Relaxed structures: Zr3Se2S4

In a sheet of Zr3Se2S4, a fraction x of the Zr atoms was replaced by Pt. Every composition used one cell of 9 atoms with 3 of these sites, and the atoms and the in-plane lattice relaxed.

A sheet of Zr3Se2S4, relaxed in r2SCAN (VASP):
9
Lattice="6.4588 0.0007 0 -3.2275 5.5946 0 0 0 16.2446" pbc="T T F"
Se 1.086 1.881 6.517
S 4.289 3.73 6.709
S 1.087 5.579 6.709
Zr 0 0 8.122
Zr 3.261 1.848 8.122
Zr -0.029 3.748 8.122
S 2.144 0.016 9.536
S -1.058 1.865 9.536
Se 2.145 3.715 9.728

A sheet of Zr3Se2S4, relaxed in PBE (VASP):
9
Lattice="6.4437 0.001 0 -3.2197 5.5816 0 0 0 16.2446" pbc="T T F"
Se 1.084 1.877 6.495
S 4.278 3.722 6.695
S 1.085 5.566 6.695
Zr 0 0 8.122
Zr 3.254 1.843 8.122
Zr -0.03 3.739 8.122
S 2.139 0.017 9.55
S -1.054 1.861 9.55
Se 2.14 3.706 9.75

A sheet of Zr2PtSe2S4, relaxed in r2SCAN (VASP):
9
Lattice="6.2777 -0.0022 0 -3.1395 5.4362 0 0 0 16.2301" pbc="T T F"
Se 0.978 1.945 6.557
S -2.033 3.617 6.654
S 1.001 5.32 6.702
Zr 3.231 1.757 8.115
Pt -0.067 3.662 8.115
Zr -3.074 5.398 8.115
S -0.97 1.908 9.529
S -1.011 5.388 9.576
Se 1.942 3.615 9.673

A sheet of Zr2PtSe2S4, relaxed in PBE (VASP):
9
Lattice="6.2614 0.0035 0 -3.1264 5.4251 0 0 0 16.2301" pbc="T T F"
Se 0.964 1.953 6.562
S -2.055 3.6 6.606
S 1.009 5.309 6.679
Zr 3.268 1.732 8.115
Pt -0.104 3.68 8.115
Zr -3.011 5.359 8.115
S -0.96 1.901 9.551
S -1.01 5.409 9.624
Se 1.925 3.618 9.668

A sheet of ZrPt2Se2S4, relaxed in r2SCAN (VASP):
9
Lattice="6.1597 0.0062 0 -3.0733 5.3382 0 0 0 16.1903" pbc="T T F"
Se 1.121 1.719 6.642
S 3.909 3.518 6.64
S 4.25 0.045 6.746
Pt 3.158 1.74 8.095
Zr -0.245 3.705 8.095
Pt -3.011 5.302 8.095
S 5.172 1.641 9.444
Se 2.158 3.514 9.548
S 1.994 0.2 9.551

A sheet of ZrPt2Se2S4, relaxed in PBE (VASP):
9
Lattice="6.1924 0.0002 0 -3.0948 5.3636 0 0 0 16.1903" pbc="T T F"
Se 1.127 1.739 6.648
S 3.917 3.523 6.622
S 4.282 0.023 6.751
Pt 3.184 1.737 8.095
Zr -0.284 3.741 8.095
Pt -3.02 5.32 8.095
S 5.218 1.643 9.439
Se 2.155 3.518 9.543
S 2.004 0.21 9.568

A sheet of Pt3Se2S4, relaxed in r2SCAN (VASP):
9
Lattice="6.2179 -0.0017 0 -3.1092 5.3847 0 0 0 16.1505" pbc="T T F"
Se 1.047 1.813 6.707
S 4.124 3.588 6.858
S 1.047 5.365 6.858
Pt 0 0 8.075
Pt 3.143 1.774 8.075
Pt -0.034 3.609 8.075
S 2.062 0.018 9.293
S -1.015 1.795 9.293
Se 2.062 3.57 9.443
